Relaxed structures: BaPbTi2O6

In BaPbTi2O6, every Ba atom was replaced by Ca or Sn. Each began in the structure of BaPbTi2O6, and the atoms and the lattice relaxed within its symmetry.

BaPbTi2O6 (P4mm), relaxed in r2SCAN (our DFT code) (doubtful):
{"group": "P4mm", "cell": {"a": 3.939, "c": 8.207}, "sites": [["Ba", "1a", 0, 0, 0.5309], ["O", "1b", 0.5, 0.5, 0.0117], ["O", "1b", 0.5, 0.5, 0.4996], ["O", "2c", 0, 0.5, 0.2551], ["O", "2c", 0, 0.5, 0.7644], ["Pb", "1a", 0, 0, 0.0389], ["Ti", "1b", 0.5, 0.5, 0.2784], ["Ti", "1b", 0.5, 0.5, 0.7916]]}

BaPbTi2O6 (P4mm), relaxed in PBEsol (our DFT code):
{"group": "P4mm", "cell": {"a": 3.931, "c": 8.034}, "sites": [["Ba", "1a", 0, 0, 0.5274], ["O", "1b", 0.5, 0.5, 0.0136], ["O", "1b", 0.5, 0.5, 0.5064], ["O", "2c", 0, 0.5, 0.2584], ["O", "2c", 0, 0.5, 0.7648], ["Pb", "1a", 0, 0, 0.033], ["Ti", "1b", 0.5, 0.5, 0.2772], ["Ti", "1b", 0.5, 0.5, 0.7861]]}

BaPbTi2O6 (P4mm), relaxed in LDA (VASP):
{"group": "P4mm", "cell": {"a": 3.909, "c": 7.869}, "sites": [["Ba", "1a", 0, 0, 0.524], ["O", "1b", 0.5, 0.5, 0.0164], ["O", "1b", 0.5, 0.5, 0.5124], ["O", "2c", 0, 0.5, 0.2601], ["O", "2c", 0, 0.5, 0.7679], ["Pb", "1a", 0, 0, 0.0275], ["Ti", "1b", 0.5, 0.5, 0.2732], ["Ti", "1b", 0.5, 0.5, 0.7807]]}

BaPbTi2O6 (P4mm), relaxed in r2SCAN+rVV10 (our DFT code):
{"group": "P4mm", "cell": {"a": 3.939, "c": 8.063}, "sites": [["Ba", "1a", 0, 0, 0.5271], ["O", "1b", 0.5, 0.5, 0.0134], ["O", "1b", 0.5, 0.5, 0.5052], ["O", "2c", 0, 0.5, 0.2576], ["O", "2c", 0, 0.5, 0.766], ["Pb", "1a", 0, 0, 0.0331], ["Ti", "1b", 0.5, 0.5, 0.2769], ["Ti", "1b", 0.5, 0.5, 0.7872]]}

BaPbTi2O6 (P4mm), relaxed in OFR2 (VASP):
{"group": "P4mm", "cell": {"a": 3.937, "c": 8.042}, "sites": [["Ba", "1a", 0, 0, 0.5273], ["O", "1b", 0.5, 0.5, 0.0138], ["O", "1b", 0.5, 0.5, 0.5068], ["O", "2c", 0, 0.5, 0.2584], ["O", "2c", 0, 0.5, 0.7649], ["Pb", "1a", 0, 0, 0.0329], ["Ti", "1b", 0.5, 0.5, 0.277], ["Ti", "1b", 0.5, 0.5, 0.7858]]}

BaPbTi2O6 (P4mm), relaxed in HSE06 (our DFT code):
{"group": "P4mm", "cell": {"a": 3.899, "c": 8.491}, "sites": [["Ba", "1a", 0, 0, 0.54], ["O", "1b", 0.5, 0.5, 0.0084], ["O", "1b", 0.5, 0.5, 0.4881], ["O", "2c", 0, 0.5, 0.2499], ["O", "2c", 0, 0.5, 0.7621], ["Pb", "1a", 0, 0, 0.0499], ["Ti", "1b", 0.5, 0.5, 0.2799], ["Ti", "1b", 0.5, 0.5, 0.7999]]}

CaPbTi2O6 (P4mm), relaxed in r2SCAN (our DFT code) (doubtful):
{"group": "P4mm", "cell": {"a": 3.845, "c": 8.327}, "sites": [["Ca", "1a", 0, 0, 0.5689], ["O", "1b", 0.5, 0.5, 0.5047], ["O", "1b", 0.5, 0.5, 0.9978], ["O", "2c", 0, 0.5, 0.2549], ["O", "2c", 0, 0.5, 0.7392], ["Pb", "1a", 0, 0, 0.055], ["Ti", "1b", 0.5, 0.5, 0.2935], ["Ti", "1b", 0.5, 0.5, 0.7821]]}

CaPbTi2O6 (P4mm), relaxed in PBEsol (our DFT code):
{"group": "P4mm", "cell": {"a": 3.841, "c": 8.185}, "sites": [["Ca", "1a", 0, 0, 0.5666], ["O", "1b", 0.5, 0.5, 0.0011], ["O", "1b", 0.5, 0.5, 0.5072], ["O", "2c", 0, 0.5, 0.2559], ["O", "2c", 0, 0.5, 0.7398], ["Pb", "1a", 0, 0, 0.0523], ["Ti", "1b", 0.5, 0.5, 0.2913], ["Ti", "1b", 0.5, 0.5, 0.7805]]}

CaPbTi2O6 (P4mm), relaxed in LDA (VASP):
{"group": "P4mm", "cell": {"a": 3.823, "c": 7.966}, "sites": [["Ca", "1a", 0, 0, 0.5621], ["O", "1b", 0.5, 0.5, 0.0069], ["O", "1b", 0.5, 0.5, 0.5107], ["O", "2c", 0, 0.5, 0.2569], ["O", "2c", 0, 0.5, 0.7412], ["Pb", "1a", 0, 0, 0.0488], ["Ti", "1b", 0.5, 0.5, 0.2873], ["Ti", "1b", 0.5, 0.5, 0.7782]]}

CaPbTi2O6 (P4mm), relaxed in r2SCAN+rVV10 (our DFT code):
{"group": "P4mm", "cell": {"a": 3.856, "c": 8.074}, "sites": [["Ca", "1a", 0, 0, 0.5592], ["O", "1b", 0.5, 0.5, 0.0044], ["O", "1b", 0.5, 0.5, 0.5088], ["O", "2c", 0, 0.5, 0.259], ["O", "2c", 0, 0.5, 0.7417], ["Pb", "1a", 0, 0, 0.0485], ["Ti", "1b", 0.5, 0.5, 0.2891], ["Ti", "1b", 0.5, 0.5, 0.7788]]}

CaPbTi2O6 (P4mm), relaxed in OFR2 (VASP):
{"group": "P4mm", "cell": {"a": 3.853, "c": 8.109}, "sites": [["Ca", "1a", 0, 0, 0.5617], ["O", "1b", 0.5, 0.5, 0.0041], ["O", "1b", 0.5, 0.5, 0.5084], ["O", "2c", 0, 0.5, 0.2576], ["O", "2c", 0, 0.5, 0.7409], ["Pb", "1a", 0, 0, 0.0499], ["Ti", "1b", 0.5, 0.5, 0.2893], ["Ti", "1b", 0.5, 0.5, 0.7796]]}

CaPbTi2O6 (P4mm), relaxed in HSE06 (our DFT code) (doubtful: it relaxed to a cell whose proportions differ from the given one's by over 8%):
{"group": "P4mm", "cell": {"a": 3.776, "c": 9.025}, "sites": [["Ca", "1a", 0, 0, 0.5851], ["O", "1b", 0.5, 0.5, 0.4929], ["O", "1b", 0.5, 0.5, 0.9835], ["O", "2c", 0, 0.5, 0.2485], ["O", "2c", 0, 0.5, 0.7364], ["Pb", "1a", 0, 0, 0.0679], ["Ti", "1b", 0.5, 0.5, 0.3012], ["Ti", "1b", 0.5, 0.5, 0.7896]]}

SnPbTi2O6 (P4mm), relaxed in r2SCAN (our DFT code) (doubtful):
{"group": "P4mm", "cell": {"a": 3.818, "c": 9.145}, "sites": [["O", "1b", 0.5, 0.5, 0.4938], ["O", "1b", 0.5, 0.5, 0.9795], ["O", "2c", 0, 0.5, 0.2455], ["O", "2c", 0, 0.5, 0.7343], ["Pb", "1a", 0, 0, 0.0792], ["Sn", "1a", 0, 0, 0.5815], ["Ti", "1b", 0.5, 0.5, 0.3051], ["Ti", "1b", 0.5, 0.5, 0.7914]]}

SnPbTi2O6 (P4mm), relaxed in PBEsol (our DFT code):
{"group": "P4mm", "cell": {"a": 3.808, "c": 8.974}, "sites": [["O", "1b", 0.5, 0.5, 0.4968], ["O", "1b", 0.5, 0.5, 0.9838], ["O", "2c", 0, 0.5, 0.2461], ["O", "2c", 0, 0.5, 0.7357], ["Pb", "1a", 0, 0, 0.0747], ["Sn", "1a", 0, 0, 0.5771], ["Ti", "1b", 0.5, 0.5, 0.3034], ["Ti", "1b", 0.5, 0.5, 0.7907]]}

SnPbTi2O6 (P4mm), relaxed in LDA (VASP) (doubtful: it relaxed to a cell whose proportions differ from the given one's by over 8%):
{"group": "P4mm", "cell": {"a": 3.819, "c": 8.381}, "sites": [["O", "1b", 0.5, 0.5, 0.5053], ["O", "1b", 0.5, 0.5, 0.9972], ["O", "2c", 0, 0.5, 0.246], ["O", "2c", 0, 0.5, 0.7394], ["Pb", "1a", 0, 0, 0.0643], ["Sn", "1a", 0, 0, 0.5696], ["Ti", "1b", 0.5, 0.5, 0.2954], ["Ti", "1b", 0.5, 0.5, 0.7875]]}

SnPbTi2O6 (P4mm), relaxed in r2SCAN+rVV10 (our DFT code):
{"group": "P4mm", "cell": {"a": 3.826, "c": 8.848}, "sites": [["O", "1b", 0.5, 0.5, 0.4986], ["O", "1b", 0.5, 0.5, 0.9856], ["O", "2c", 0, 0.5, 0.2455], ["O", "2c", 0, 0.5, 0.7359], ["Pb", "1a", 0, 0, 0.0732], ["Sn", "1a", 0, 0, 0.5773], ["Ti", "1b", 0.5, 0.5, 0.3026], ["Ti", "1b", 0.5, 0.5, 0.7901]]}

SnPbTi2O6 (P4mm), relaxed in OFR2 (VASP):
{"group": "P4mm", "cell": {"a": 3.817, "c": 8.93}, "sites": [["O", "1b", 0.5, 0.5, 0.4981], ["O", "1b", 0.5, 0.5, 0.9852], ["O", "2c", 0, 0.5, 0.2456], ["O", "2c", 0, 0.5, 0.7356], ["Pb", "1a", 0, 0, 0.0741], ["Sn", "1a", 0, 0, 0.577], ["Ti", "1b", 0.5, 0.5, 0.3029], ["Ti", "1b", 0.5, 0.5, 0.7905]]}

SnPbTi2O6 (P4mm), relaxed in HSE06 (our DFT code):
{"group": "P4mm", "cell": {"a": 3.798, "c": 9.399}, "sites": [["O", "1b", 0.5, 0.5, 0.488], ["O", "1b", 0.5, 0.5, 0.9734], ["O", "2c", 0, 0.5, 0.2458], ["O", "2c", 0, 0.5, 0.7338], ["Pb", "1a", 0, 0, 0.0851], ["Sn", "1a", 0, 0, 0.585], ["Ti", "1b", 0.5, 0.5, 0.3068], ["Ti", "1b", 0.5, 0.5, 0.7927]]}
